Relaxed structures: TiRu

In TiRu, every Ru atom was replaced by Fe or Os. Each began in the structure of TiRu, and the atoms and the lattice relaxed within its symmetry.

TiFe (Pm-3m), relaxed in LDA (Quantum ESPRESSO):
{"group": "Pm-3m", "cell": {"a": 2.886}, "sites": [["Fe", "1b", 0.5, 0.5, 0.5], ["Ti", "1a", 0, 0, 0]]}

TiOs (Pm-3m), relaxed in LDA (Quantum ESPRESSO):
{"group": "Pm-3m", "cell": {"a": 3.04}, "sites": [["Os", "1b", 0.5, 0.5, 0.5], ["Ti", "1a", 0, 0, 0]]}

TiOs (Pm-3m), relaxed in r2SCAN (GPAW):
{"group": "Pm-3m", "cell": {"a": 3.083}, "sites": [["Os", "1b", 0.5, 0.5, 0.5], ["Ti", "1a", 0, 0, 0]]}

TiFe (Pm-3m), held on the lattice of TiRu, spin-polarized, relaxed in PBEsol (VASP):
{"group": "Pm-3m", "cell": {"a": 3.045}, "sites": [["Fe", "1b", 0.5, 0.5, 0.5], ["Ti", "1a", 0, 0, 0]]}

TiFe (Pm-3m), held on the lattice of TiRu, spin-polarized, relaxed in LDA (Quantum ESPRESSO):
{"group": "Pm-3m", "cell": {"a": 3.021}, "sites": [["Fe", "1b", 0.5, 0.5, 0.5], ["Ti", "1a", 0, 0, 0]]}

TiFe (Pm-3m), held on the lattice of TiRu, spin-polarized, relaxed in r2SCAN (GPAW) (doubtful):
{"group": "Pm-3m", "cell": {"a": 3.071}, "sites": [["Fe", "1b", 0.5, 0.5, 0.5], ["Ti", "1a", 0, 0, 0]]}
